Relaxed structures: HfB2

In HfB2, a fraction x of the Hf atoms was replaced by Ta. Every composition used one cell of 6 atoms with 2 of these sites, and the atoms and the lattice relaxed.

TaB2 (Cmmm), relaxed in PBEsol (VASP):
{"group": "Cmmm", "cell": {"a": 3.089, "b": 5.344, "c": 3.289}, "sites": [["B", "4j", 0, 0.3335, 0.5], ["Ta", "2a", 0, 0, 0]]}
